Relaxed structures: TaP

Hydrostatic pressure was applied to TaP. The atoms and the lattice relaxed at each pressure.

TaP (I41md), relaxed in PBEsol (VASP):
{"group": "I4_1md", "cell": {"a": 3.31, "c": 11.295}, "sites": [["P", "4a", 0, 0, 0.8334], ["Ta", "4a", 0, 0, 0.2506]]}

TaP (I41md), at 2 GPa, relaxed in PBEsol (VASP):
{"group": "I4_1md", "cell": {"a": 3.302, "c": 11.251}, "sites": [["P", "4a", 0, 0, 0.8333], ["Ta", "4a", 0, 0, 0.2507]]}

TaP (I41md), at 2 GPa, relaxed in PBE (Quantum ESPRESSO):
{"group": "I4_1md", "cell": {"a": 3.326, "c": 11.37}, "sites": [["P", "4a", 0, 0, 0.8335], ["Ta", "4a", 0, 0, 0.2505]]}

TaP (I41md), at 4 GPa, relaxed in PBEsol (VASP):
{"group": "I4_1md", "cell": {"a": 3.294, "c": 11.21}, "sites": [["P", "4a", 0, 0, 0.8333], ["Ta", "4a", 0, 0, 0.2507]]}

TaP (I41md), at 4 GPa, relaxed in PBE (Quantum ESPRESSO):
{"group": "I4_1md", "cell": {"a": 3.317, "c": 11.323}, "sites": [["P", "4a", 0, 0, 0.8334], ["Ta", "4a", 0, 0, 0.2506]]}

TaP (I41md), at 8 GPa, relaxed in PBEsol (VASP):
{"group": "I4_1md", "cell": {"a": 3.278, "c": 11.131}, "sites": [["P", "4a", 0, 0, 0.8332], ["Ta", "4a", 0, 0, 0.2508]]}

TaP (I41md), at 8 GPa, relaxed in PBE (Quantum ESPRESSO):
{"group": "I4_1md", "cell": {"a": 3.301, "c": 11.237}, "sites": [["P", "4a", 0, 0, 0.8333], ["Ta", "4a", 0, 0, 0.2507]]}
